Relaxed structures: Co3NiSi8

A uniaxial stress strained Co3NiSi8 along [110]. Positive strain is tensile. The atoms and the rest of the lattice relaxed, so that the only stress is the imposed one.

Co3NiSi8 (Pm-3m), -1% uniaxial strain along [110], relaxed in r2SCAN (VASP):
{"group": "Cmmm", "cell": {"a": 7.451, "b": 7.516, "c": 5.367}, "sites": [["Co", "2d", 0, 0, 0.5], ["Co", "4e", 0.25, 0.25, 0], ["Ni", "2c", 0, 0.5, 0.5], ["Si", "8n", 0, 0.248, 0.2492], ["Si", "8o", 0.2481, 0, 0.2466]]}

Co3NiSi8 (Pm-3m), -1% uniaxial strain along [110], relaxed in PBEsol (VASP):
{"group": "Cmmm", "cell": {"a": 7.453, "b": 7.52, "c": 5.364}, "sites": [["Co", "2d", 0, 0, 0.5], ["Co", "4e", 0.25, 0.25, 0], ["Ni", "2c", 0, 0.5, 0.5], ["Si", "8n", 0, 0.2481, 0.2491], ["Si", "8o", 0.2481, 0, 0.2468]]}

Co3NiSi8 (Pm-3m), +1% uniaxial strain along [110], relaxed in r2SCAN (VASP):
{"group": "Cmmm", "cell": {"a": 7.536, "b": 7.601, "c": 5.282}, "sites": [["Co", "2d", 0, 0, 0.5], ["Co", "4e", 0.25, 0.25, 0], ["Ni", "2c", 0, 0.5, 0.5], ["Si", "8n", 0, 0.2479, 0.2493], ["Si", "8o", 0.2479, 0, 0.2468]]}

Co3NiSi8 (Pm-3m), +1% uniaxial strain along [110], relaxed in PBEsol (VASP):
{"group": "Cmmm", "cell": {"a": 7.536, "b": 7.604, "c": 5.285}, "sites": [["Co", "2d", 0, 0, 0.5], ["Co", "4e", 0.25, 0.25, 0], ["Ni", "2c", 0, 0.5, 0.5], ["Si", "8n", 0, 0.2479, 0.2492], ["Si", "8o", 0.248, 0, 0.247]]}

Co3NiSi8 (Pm-3m), +2% uniaxial strain along [110], relaxed in r2SCAN (VASP):
{"group": "Cmmm", "cell": {"a": 7.538, "b": 7.676, "c": 5.25}, "sites": [["Co", "2d", 0, 0, 0.5], ["Co", "4e", 0.25, 0.25, 0], ["Ni", "2c", 0, 0.5, 0.5], ["Si", "8n", 0, 0.2478, 0.2505], ["Si", "8o", 0.2478, 0, 0.2457]]}

Co3NiSi8 (Pm-3m), +2% uniaxial strain along [110], relaxed in PBEsol (VASP):
{"group": "Cmmm", "cell": {"a": 7.539, "b": 7.679, "c": 5.252}, "sites": [["Co", "2d", 0, 0, 0.5], ["Co", "4e", 0.25, 0.25, 0], ["Ni", "2c", 0, 0.5, 0.5], ["Si", "8n", 0, 0.2478, 0.2504], ["Si", "8o", 0.2479, 0, 0.2459]]}

Co3NiSi8 (Pm-3m), +2% uniaxial strain along [110], other dimensions held, relaxed in r2SCAN (VASP):
{"group": "Cmmm", "cell": {"a": 7.526, "b": 7.676, "c": 5.322}, "sites": [["Co", "2d", 0, 0, 0.5], ["Co", "4e", 0.25, 0.25, 0], ["Ni", "2c", 0, 0.5, 0.5], ["Si", "8n", 0, 0.2478, 0.2507], ["Si", "8o", 0.2478, 0, 0.2452]]}

Co3NiSi8 (Pm-3m), +2% uniaxial strain along [110], other dimensions held, relaxed in PBEsol (VASP):
{"group": "Cmmm", "cell": {"a": 7.528, "b": 7.679, "c": 5.323}, "sites": [["Co", "2d", 0, 0, 0.5], ["Co", "4e", 0.25, 0.25, 0], ["Ni", "2c", 0, 0.5, 0.5], ["Si", "8n", 0, 0.2478, 0.2505], ["Si", "8o", 0.2479, 0, 0.2455]]}
